Crystal record: AgFeF3 (Pnma)

The starting structure is that of NaNiF3 (Pnma), with Ni replaced by Fe, and Na replaced by Ag.

Method
VASP relaxed the atoms and the lattice in PBE+U, with PBE PAW potentials (F, Fe_pv, Ag), a 520 eV cutoff, Gaussian smearing of 0.05 eV, U = 5.3 eV on Fe d and 4×3×4 k-points along the computed cell's own vectors. r2SCAN was run once at that geometry, with no U, from the same starting spins. The spins are collinear and spin–orbit coupling is left out, so no moment has an orbital part. An atom's moment is the part within a sphere round it, so the atoms' moments needn't add up to the cell's. In a test, such moments on V to Ni lay typically 0.2 to 0.4 μB from measured ordered moments. In a test, a search of spin orders like the one below ended with antiparallel spins for three in four known antiferromagnets, and with parallel ones for seven in eight ferromagnets.

Computing times, on virtual CPUs of a shared server
Method | k-points | Work | Runs | Total CPU time
PBE+U (VASP) | 4×3×4 | 1 cell of 20 atoms, relaxed | 8 | 8 h
r2SCAN (VASP) | 4×3×4 | 1 cell of 20 atoms, fixed geometry | 1 | 81 min
A total includes any relaxation, mostly from another method's geometry, and further runs for band edges, spin states, other properties or references, whose cells and meshes can differ.

The PBE+U formation energy is against the pure elements, each relaxed by the same method but with no U on Fe. It includes the fitted corrections of Wang et al. (2021) that the Materials Project uses: −0.462 eV for each F and −2.256 eV for each Fe. In a test on known compounds, such values lay typically 0.05 eV per atom from measured enthalpies, and over 0.18 in one case of ten. It doesn't show whether the crystal is stable against other compounds.

Structure
The crystal is orthorhombic (Pnma). Its 20-atom cell in fractional coordinates:
a, b, c = 5.769, 8.242, 5.738 Å; α, β, γ = 90°, 90°, 90°
F 0.782 0.4512 0.7036
F 0.718 0.5488 0.2036
F 0.282 0.0488 0.7964
F 0.218 0.9512 0.2964
F 0.218 0.5488 0.2964
F 0.282 0.4512 0.7964
F 0.718 0.9512 0.2036
F 0.782 0.0488 0.7036
F 0.9704 0.25 0.093
F 0.5296 0.75 0.593
F 0.4704 0.25 0.407
F 0.0296 0.75 0.907
Fe 0.5 0.5 0.5
Fe 0 0.5 0
Fe 0 0 0
Fe 0.5 0 0.5
Ag 0.4616 0.75 0.0091
Ag 0.0384 0.25 0.5091
Ag 0.9616 0.75 0.4909
Ag 0.5384 0.25 0.9909

Spin moments in μB, in the same order of atoms:
PBE+U: 0.01 −0.01 0.01 −0.01 0.01 −0.01 0.01 −0.01 0.00 0.00 0.00 0.00 3.77 −3.77 3.77 −3.77 0.00 0.00 0.00 0.00
r2SCAN: 0.02 −0.02 0.02 −0.02 0.02 −0.02 0.02 −0.02 0.00 0.00 0.00 0.00 3.69 −3.69 3.69 −3.69 0.00 0.00 0.00 0.00

Results
Property | Method and value
Net spin moment of the 20-atom cell | PBE+U gives 0.00 μB, r2SCAN gives 0.00 μB
Formation energy | PBE+U gives −2.029 eV/atom
Volume | PBE+U gives 13.64 Å³ per atom

In PBE+U the state given has antiparallel spins that cancel, and a gap at the computed k-points. Its spins started with sizes of 5 μB on Fe. The crystal was first relaxed from a start with parallel spins, and two other patterns of signs were then tried at that geometry. The lower lay 16 meV per atom of Fe below the first state, so it was relaxed in its turn and is the one given. The first had parallel spins, with a net moment of 16.00 μB for this cell. An order that wasn't tried may lie lower. The relaxation kept the symmetry of the atoms and their starting spins. Any distortions of under 0.02 Å were then averaged out.